Relaxed structures: Ba3OS2

The O and S atoms of Ba3OS2 were arranged in different patterns on the sites that they share. All patterns used one cell of 12 atoms with 6 of these sites, and the atoms and the lattice relaxed.

Ba3OS2 (P-3m1), P-3m1 order with 33% unlike pairs, relaxed in HSE06:
{"group": "P-3m1", "cell": {"a": 4.302, "c": 10.664}, "sites": [["Ba", "1a", 0, 0, 0], ["Ba", "2d", "1/3", "2/3", 0.6386], ["O", "1b", 0, 0, 0.5], ["S", "2d", "1/3", "2/3", 0.1808]]}

Ba3OS2 (P-3m1), P-3m1 order with 33% unlike pairs, relaxed in PBEsol:
{"group": "P-3m1", "cell": {"a": 4.254, "c": 10.547}, "sites": [["Ba", "1a", 0, 0, 0], ["Ba", "2d", "1/3", "2/3", 0.6378], ["O", "1b", 0, 0, 0.5], ["S", "2d", "1/3", "2/3", 0.1812]]}

Ba3OS2 (P-3m1), P-3m1 order with 33% unlike pairs, relaxed in r2SCAN:
{"group": "P-3m1", "cell": {"a": 4.315, "c": 10.669}, "sites": [["Ba", "1a", 0, 0, 0], ["Ba", "2d", "1/3", "2/3", 0.6376], ["O", "1b", 0, 0, 0.5], ["S", "2d", "1/3", "2/3", 0.1813]]}

Ba3OS2 (P-3m1), P-3m1 order with 33% unlike pairs, relaxed in r2SCAN+D3(BJ)-ATM:
{"group": "P-3m1", "cell": {"a": 4.298, "c": 10.628}, "sites": [["Ba", "1a", 0, 0, 0], ["Ba", "2d", "1/3", "2/3", 0.6373], ["O", "1b", 0, 0, 0.5], ["S", "2d", "1/3", "2/3", 0.1815]]}

Ba3OS2 (P-3m1), P3m1 order with 33% unlike pairs, relaxed in HSE06:
{"group": "P-3m1", "cell": {"a": 4.302, "c": 10.665}, "sites": [["Ba", "1b", 0, 0, 0.5], ["Ba", "2d", "1/3", "2/3", 0.1386], ["O", "1a", 0, 0, 0], ["S", "2d", "1/3", "2/3", 0.6808]]}

Ba3OS2 (P-3m1), P3m1 order with 33% unlike pairs, relaxed in PBEsol:
{"group": "P-3m1", "cell": {"a": 4.254, "c": 10.547}, "sites": [["Ba", "1a", 0, 0, 0], ["Ba", "2d", "1/3", "2/3", 0.3623], ["O", "1b", 0, 0, 0.5], ["S", "2d", "1/3", "2/3", 0.8188]]}

Ba3OS2 (P-3m1), P3m1 order with 33% unlike pairs, relaxed in r2SCAN:
{"group": "P-3m1", "cell": {"a": 4.315, "c": 10.669}, "sites": [["Ba", "1b", 0, 0, 0.5], ["Ba", "2d", "1/3", "2/3", 0.1376], ["O", "1a", 0, 0, 0], ["S", "2d", "1/3", "2/3", 0.6813]]}

Ba3OS2 (P-3m1), P3m1 order with 33% unlike pairs, relaxed in r2SCAN+D3(BJ)-ATM:
{"group": "P-3m1", "cell": {"a": 4.298, "c": 10.628}, "sites": [["Ba", "1b", 0, 0, 0.5], ["Ba", "2d", "1/3", "2/3", 0.1373], ["O", "1a", 0, 0, 0], ["S", "2d", "1/3", "2/3", 0.6815]]}

Ba3OS2 (P-3m1), P3m1 order with 17% unlike pairs, relaxed in PBEsol:
{"group": "P-3m1", "cell": {"a": 4.261, "c": 21.025}, "sites": [["Ba", "1a", 0, 0, 0], ["Ba", "1b", 0, 0, 0.5], ["Ba", "2d", "1/3", "2/3", 0.1368], ["Ba", "2d", "1/3", "2/3", 0.6817], ["O", "2d", "1/3", "2/3", 0.9316], ["S", "2c", 0, 0, 0.2275], ["S", "2d", "1/3", "2/3", 0.4091]]}

Ba3OS2 (P-3m1), P3m1 order with 17% unlike pairs, relaxed in r2SCAN:
{"group": "P-3m1", "cell": {"a": 4.323, "c": 21.261}, "sites": [["Ba", "1a", 0, 0, 0], ["Ba", "1b", 0, 0, 0.5], ["Ba", "2d", "1/3", "2/3", 0.1365], ["Ba", "2d", "1/3", "2/3", 0.682], ["O", "2d", "1/3", "2/3", 0.9319], ["S", "2c", 0, 0, 0.2272], ["S", "2d", "1/3", "2/3", 0.409]]}

Ba3OS2 (P-3m1), P3m1 order with 17% unlike pairs, relaxed in r2SCAN+D3(BJ)-ATM:
{"group": "P-3m1", "cell": {"a": 4.306, "c": 21.171}, "sites": [["Ba", "1a", 0, 0, 0], ["Ba", "1b", 0, 0, 0.5], ["Ba", "2d", "1/3", "2/3", 0.1361], ["Ba", "2d", "1/3", "2/3", 0.6821], ["O", "2d", "1/3", "2/3", 0.9321], ["S", "2c", 0, 0, 0.2269], ["S", "2d", "1/3", "2/3", 0.4089]]}

Ba3OS2 (P-3m1), P-3m1 order with 17% unlike pairs, relaxed in HSE06:
{"group": "P-3m1", "cell": {"a": 4.308, "c": 21.267}, "sites": [["Ba", "1a", 0, 0, 0], ["Ba", "1b", 0, 0, 0.5], ["Ba", "2d", "1/3", "2/3", 0.1813], ["Ba", "2d", "1/3", "2/3", 0.6377], ["O", "2d", "1/3", "2/3", 0.4313], ["S", "2c", 0, 0, 0.2719], ["S", "2d", "1/3", "2/3", 0.9093]]}

Ba3OS2 (P-3m1), P-3m1 order with 17% unlike pairs, relaxed in PBEsol:
{"group": "P-3m1", "cell": {"a": 4.261, "c": 21.026}, "sites": [["Ba", "1a", 0, 0, 0], ["Ba", "1b", 0, 0, 0.5], ["Ba", "2d", "1/3", "2/3", 0.1817], ["Ba", "2d", "1/3", "2/3", 0.6368], ["O", "2d", "1/3", "2/3", 0.4316], ["S", "2c", 0, 0, 0.2725], ["S", "2d", "1/3", "2/3", 0.9091]]}

Ba3OS2 (P-3m1), P-3m1 order with 17% unlike pairs, relaxed in r2SCAN:
{"group": "P-3m1", "cell": {"a": 4.323, "c": 21.257}, "sites": [["Ba", "1a", 0, 0, 0], ["Ba", "1b", 0, 0, 0.5], ["Ba", "2d", "1/3", "2/3", 0.182], ["Ba", "2d", "1/3", "2/3", 0.6365], ["O", "2d", "1/3", "2/3", 0.4319], ["S", "2c", 0, 0, 0.2728], ["S", "2d", "1/3", "2/3", 0.909]]}

Ba3OS2 (P-3m1), P-3m1 order with 17% unlike pairs, relaxed in r2SCAN+D3(BJ)-ATM:
{"group": "P-3m1", "cell": {"a": 4.306, "c": 21.171}, "sites": [["Ba", "1a", 0, 0, 0], ["Ba", "1b", 0, 0, 0.5], ["Ba", "2d", "1/3", "2/3", 0.1821], ["Ba", "2d", "1/3", "2/3", 0.6361], ["O", "2d", "1/3", "2/3", 0.4321], ["S", "2c", 0, 0, 0.2731], ["S", "2d", "1/3", "2/3", 0.9089]]}
